Relaxed structures: ErZn

A uniaxial stress strained ErZn along [110]. Positive strain is tensile. The atoms and the rest of the lattice relaxed, so that the only stress is the imposed one.

ErZn (Pm-3m), -2% uniaxial strain along [110], spin-polarized, relaxed in PBEsol (VASP):
{"group": "Cmmm", "cell": {"a": 4.859, "b": 4.951, "c": 3.543}, "sites": [["Er", "2a", 0, 0, 0], ["Zn", "2c", 0, 0.5, 0.5]]}

ErZn (Pm-3m), -2% uniaxial strain along [110], spin-polarized, relaxed in r2SCAN+D4 (VASP):
{"group": "Cmmm", "cell": {"a": 4.866, "b": 4.957, "c": 3.548}, "sites": [["Er", "2a", 0, 0, 0], ["Zn", "2c", 0, 0.5, 0.5]]}

ErZn (Pm-3m), -1% uniaxial strain along [110], spin-polarized, relaxed in PBEsol (VASP):
{"group": "Cmmm", "cell": {"a": 4.909, "b": 4.955, "c": 3.524}, "sites": [["Er", "2a", 0, 0, 0], ["Zn", "2c", 0, 0.5, 0.5]]}

ErZn (Pm-3m), -1% uniaxial strain along [110], spin-polarized, relaxed in r2SCAN+D4 (VASP):
{"group": "Cmmm", "cell": {"a": 4.916, "b": 4.962, "c": 3.53}, "sites": [["Er", "2a", 0, 0, 0], ["Zn", "2c", 0, 0.5, 0.5]]}

ErZn (Pm-3m), +1% uniaxial strain along [110], spin-polarized, relaxed in PBEsol (VASP):
{"group": "Cmmm", "cell": {"a": 4.96, "b": 5.008, "c": 3.49}, "sites": [["Er", "2a", 0, 0, 0], ["Zn", "2c", 0, 0.5, 0.5]]}

ErZn (Pm-3m), +1% uniaxial strain along [110], spin-polarized, relaxed in r2SCAN+D4 (VASP):
{"group": "Cmmm", "cell": {"a": 4.967, "b": 5.015, "c": 3.496}, "sites": [["Er", "2a", 0, 0, 0], ["Zn", "2c", 0, 0.5, 0.5]]}

ErZn (Pm-3m), +2% uniaxial strain along [110], spin-polarized, relaxed in PBEsol (VASP):
{"group": "Cmmm", "cell": {"a": 4.961, "b": 5.058, "c": 3.475}, "sites": [["Er", "2a", 0, 0, 0], ["Zn", "2c", 0, 0.5, 0.5]]}

ErZn (Pm-3m), +2% uniaxial strain along [110], other dimensions held, spin-polarized, relaxed in PBEsol (VASP):
{"group": "Cmmm", "cell": {"a": 4.959, "b": 5.058, "c": 3.506}, "sites": [["Er", "2a", 0, 0, 0], ["Zn", "2c", 0, 0.5, 0.5]]}
